Crystal record: Sc3CuPt (P2/c)

Sc3CuPt was modelled from Sc3Pt2 (P-3m1) by making a 2 + 2 superlattice of Pt and Cu (11-20) planes.

We optimised the atoms and lattice with plane-wave r2SCAN in our DFT code, keeping the symmetry. For comparison we relaxed it with the hybrid HSE06 (our DFT code), PBEsol (our DFT code) and the machine-learned potential PET-MAD-S 1.6.

Computing times, on virtual CPUs of a shared AMD EPYC server
Method | k-points | One run
r2SCAN (our DFT code) | 5×4×3 | 78 s on 2 CPUs
PBEsol (our DFT code) | 5×4×3 | 93 s on 1 CPU
OFR2 (VASP) | 5×4×3 | not given
r2SCAN+SOC (our DFT code) | 5×4×3 | 2.2 min on 6 CPUs
HSE06 (our DFT code) | 5×4×3 | 86 s on 8 CPUs
PET-MAD-S 1.6 | n/a | under 1 s on 1 CPU
One run is the wall time to compute the 20-atom cell from scratch, at fixed geometry with those k-points, plus any analysis of its bands, orbitals and charges, which differs between methods.

HSE06 tends to make a metal's bands too wide and its moments too large, so a GGA is often nearer to measurement. The density of states is a broadened average over interpolated bands, and can be 20% or more from the value at the Fermi level itself.

Property | Method and value
Formation energy (eV/atom) | r2SCAN gives −0.638, HSE06 gives −0.661, PBEsol gives −0.557, PET-MAD-S 1.6 gives −0.641
Volume per atom (Å³) | r2SCAN gives 20.08, HSE06 gives 20.35, PBEsol gives 19.58, PET-MAD-S 1.6 gives 20.06
Density of states within 0.4 eV of E_F (states/eV per atom) | r2SCAN gives 0.78, HSE06 gives 0.53, PBEsol gives 0.95

It has no band gap in r2SCAN, and the states at the Fermi level are mainly Sc d. It has none in HSE06 either.

At 0 K, PBEsol finds a vibration that is very soft or unstable.

The crystal is monoclinic (P2/c). Its primitive cell in POSCAR format:
Sc3CuPt
1.0
5.6055 0.0046 0
0.0065 7.8632 0
0 0 9.1105
Sc Cu Pt
12 4 4
Direct
0 0 0.0013
0 0 0.4991
0 0.5 0.2487
0 0.5 0.7509
0.6608 0.6701 0.9981
0.6589 0.6635 0.5031
0.6608 0.1701 0.2519
0.6589 0.1635 0.7469
0.3392 0.3299 0.9981
0.3411 0.3365 0.5031
0.3392 0.8299 0.2519
0.3411 0.8365 0.7469
0.1461 0.6643 0.0018
0.1461 0.1643 0.2482
0.8539 0.3357 0.0018
0.8539 0.8357 0.2482
0.1647 0.6687 0.4976
0.1647 0.1687 0.7524
0.8353 0.3313 0.4976
0.8353 0.8313 0.7524